Relaxed structures: NbPBr

In NbPBr, every Br atom was replaced by Cl or I. Each began in the structure of NbPBr, and the atoms and the lattice relaxed within its symmetry.

NbPCl (P-6m2), held on the lattice of NbPBr, relaxed in PBE+D3(BJ) (VASP):
{"group": "P-6m2", "cell": {"a": 3.361, "c": 24.157}, "sites": [["Cl", "2g", 0, 0, 0.3137], ["Cl", "2i", "2/3", "1/3", 0.0694], ["Nb", "1c", "1/3", "2/3", 0], ["Nb", "1f", "2/3", "1/3", 0.5], ["Nb", "2h", "1/3", "2/3", 0.243], ["P", "2g", 0, 0, 0.1813], ["P", "2h", "1/3", "2/3", 0.4343]]}
